Computed properties of Ag2HgSiS2Te2 (Aem2)

This crystal was modelled from Ag2HgGeS2Te2 (Fmm2) by rearranging the Ag and Hg atoms into a pattern of space group Aem2, then replacing Ge by Si.

How was it computed?
Structure relaxed by r2SCAN in the program VASP. Also run on that structure: the hybrid HSE06 (VASP). Relaxed separately: PBEsol (VASP).

Computing times, on virtual CPUs of a shared Intel Xeon server
Method | k-points | One run
r2SCAN (VASP) | 4×4×3 | 6.3 min on 2 CPUs
PBEsol (VASP) | 4×4×3 | 3.6 min on 2 CPUs
HSE06 (VASP) | 2×2×2 | 2.1 min on 16 CPUs
One run is the wall time to compute the 16-atom cell from scratch, at fixed geometry with those k-points, plus any analysis of its bands, orbitals and charges, which differs between methods.

An atom moved by 0.9 Å as the cell relaxed, so its bonds may not be those that it was built with. Spin-orbit coupling is left out of the properties listed below, though the crystal holds Hg and Te. The formation energy's elemental references include the S8 molecule. Optical values are for the mean permittivity over polarisations, from direct transitions, broadened by 0.1 eV or more, and lack excitons, local fields and phonons. They have a k-mesh of their own (6×6×4), which can leave them a few per cent off. For HSE06 they come from the transitions of r2SCAN, all moved by the difference between the direct gaps, which can jump by a few tenths of an eV where that gap changes its k-point or its bands. The onset of absorption is not the band gap. In tests on known crystals, it was typically 23% too low in PBEsol and 8% too low in r2SCAN, but 9% too high with the hybrid HSE06. In tests on transparent crystals, the index at 589 nm was typically 11% too high in PBEsol and 6% too high in r2SCAN, and 3 or 4% off with the hybrid HSE06.

What does the calculation predict?
Property | r2SCAN | HSE06 | PBEsol
Band gap (eV) | 1.01 | 1.59 | 0.59
Formation energy (eV/atom) | −0.261 | n/a | −0.180
Volume per atom (Å³) | 27.68 | n/a | 26.71
Onset of strong absorption (10 per μm), in eV | 1.97 | 2.47 | 1.66
Reflectance at 589 nm (%) | 32.5 | 27.3 | 35.6
Refractive index at 589 nm | 3.51 | 3.18 | 3.60

In r2SCAN the gap is direct; the valence edge is mainly Ag d, S p and Te p.

What is known of its stability?
At 0 K, the machine-learned potential PET-OMat-S finds no imaginary vibration in a supercell of 64 atoms.

Where are the atoms?
Orthorhombic, Aem2 (No. 39), with a = 9.180 Å, b = 8.686 Å, c = 11.107 Å
S 4c (0.053, 1/4, 0.3688), 4c (0.451, 1/4, 0.3593)
Si 4c (0.252, 1/4, 0.4595)
Ag 4a (0, 0, 0.2690), 4c (0.671, 1/4, 0.4922)
Hg 4b (1/2, 0, 0.2052)
Te 8d (0.231, 0.016, 0.5982)